Monoclinic MgZnZrTiN4 from first principles

This crystal was derived from Mg2ZrTiN4 (P2/m) by replacing 50% of the Mg by Zn in an ordered pattern.

How was it computed?
We optimised the atoms and lattice with plane-wave HSE06 in our DFT code, keeping the symmetry. For comparison we relaxed it with r2SCAN (our DFT code) and the machine-learned potential PET-MAD-S 1.6.

Computing times, on virtual CPUs of a shared AMD EPYC server
Method | k-points | One run
HSE06 (our DFT code) | 5×9×5 | 47 s on 2 CPUs
r2SCAN (our DFT code) | 5×9×5 | 29 s on 1 CPU
GLLB-SC (GPAW) | 5×9×5 | not given
TASK (VASP) | 5×9×5 | not given
DD-RSH-CAM (our DFT code) | 3×5×3 | 34 s on 1 CPU
PET-MAD-S 1.6 | n/a | under 1 s on 1 CPU
PBEsol+DMFT (w2dynamics) | 12×8×8 | not given
One run is the wall time to compute the 8-atom cell from scratch, at fixed geometry with those k-points, plus any analysis of its bands, orbitals and charges, which differs between methods. One run of DD-RSH-CAM (our DFT code) leaves out the run for its permittivity. DMFT's k-points and times are for primitive cells, which can have fewer atoms, and one run covers its bands and all the iterations of its loop.

A machine-learned potential finds that this structure, once disturbed, distorts and gains at least 5 meV per atom.

What does the calculation predict?
Property | HSE06 | r2SCAN | PET-MAD-S 1.6
Band gap (eV) | 1.79 | 1.06 | n/a
Formation energy (eV/atom) | −1.158 | −1.264 | −1.318
Volume per atom (Å³) | 10.53 | 10.60 | 10.61
Bulk modulus (GPa) | n/a | n/a | 190
Shear modulus (GPa) | n/a | n/a | 123
Debye temperature from elasticity (K) | n/a | n/a | 705

In HSE06 the gap is indirect. Local-orbital LDA in the program SIESTA disagrees on the formation energy, giving −1.664 eV/atom. Dynamical mean-field theory (PBEsol+DMFT in w2dynamics; U = 4.6 eV and J = 0.57 eV on Ti d; a static U of 6 eV on N p) describes the paramagnet at 600 K. Such results depend on U and J, and a gap is typically 0.6 eV off. The paramagnet is an insulator, whose states are 3% Ti d just below the gap and 60% just above. It has a gap of about 1.5 eV and no large unscreened d moment.

What is known of its stability?
At 0 K, HSE06 finds it unstable, with imaginary vibration at the zone centre (down to 206i cm⁻¹).

Where are the atoms?
The crystal is monoclinic (P2/m). Its primitive cell in extended XYZ format, in Å:
8
Lattice="5.3091 0 -0.0047 0 3.1183 0 -1.782 0 5.0886" pbc="T T T"
N 0.09 0 3.782
N 3.437 0 1.302
N 0.958 1.559 1.372
N 2.57 1.559 3.712
Zn 0 0 0
Mg -0.891 1.559 2.544
Ti 1.764 0 2.542
Zr 2.655 1.559 -0.002

Mg has 6 N at 2.19 to 2.22 Å; Zr has 6 N at 2.18 Å; Ti has 6 N at 2.08 to 2.11 Å.